Tetragonal La2YAl3O9 from first principles

The starting structure is that of LaAlO3 (Pm-3m), with 1/3 of the La replaced by Y in one ordered arrangement.

We optimised the atoms and lattice with plane-wave r2SCAN in our DFT code, keeping the symmetry. We then ran the hybrid HSE06@PBE (GPAW) on the result. For comparison we relaxed it with PBE (our DFT code).

Computing times, on virtual CPUs of a shared Intel Xeon (Granite Rapids) server
Method | k-points | One run
r2SCAN (our DFT code) | 7×7×3 | 53 s on 1 CPU
r2SCAN (VASP) | 7×7×3 | not given
PBE (our DFT code) | 7×7×3 | 46 s on 1 CPU
LAK (VASP) | 7×7×3 | not given
HSE06@PBE (GPAW) | 4×4×2 | not given
One run is the wall time to compute the 15-atom cell from scratch, at fixed geometry with those k-points, plus any analysis of its bands, orbitals and charges, which differs between methods.

A machine-learned potential finds that this structure, once disturbed, distorts and gains at least 6 meV per atom.

The crystal is tetragonal (P4/mmm). Its primitive cell in extended XYZ format, in Å:
15
Lattice="-3.7528 0 0 0 -3.7528 0 0 0 11.2592" pbc="T T T"
O 0 -1.876 0
O 0 0 1.904
O -1.876 0 0
O 0 -1.876 3.824
O 0 0 5.63
O -1.876 0 3.824
O 0 -1.876 7.435
O 0 0 9.355
O -1.876 0 7.435
Al 0 0 0
Al 0 0 3.807
Al 0 0 7.452
Y -1.876 -1.876 5.63
La -1.876 -1.876 1.909
La -1.876 -1.876 9.351

Al has 6 O at 1.82 to 1.90 Å.

At 0 K, PBE finds it unstable, with imaginary vibration at the zone centre (down to 92i cm⁻¹).

Property | Method and value
Band gap (eV) | r2SCAN gives 3.76, HSE06@PBE gives 4.96, PBE gives 3.23
Formation energy (eV/atom) | r2SCAN gives −3.584, PBE gives −3.232
Volume per atom (Å³) | r2SCAN gives 10.57, PBE gives 10.80
Bulk modulus (GPa) | PBE gives 194
Harmonic-mean electron mass (m_e) | r2SCAN gives 0.536, PBE gives 0.555
Shear modulus (GPa) | PBE gives 129

In r2SCAN the gap is indirect; the valence edge is mainly O p; the conduction edge is mainly La d and Y d.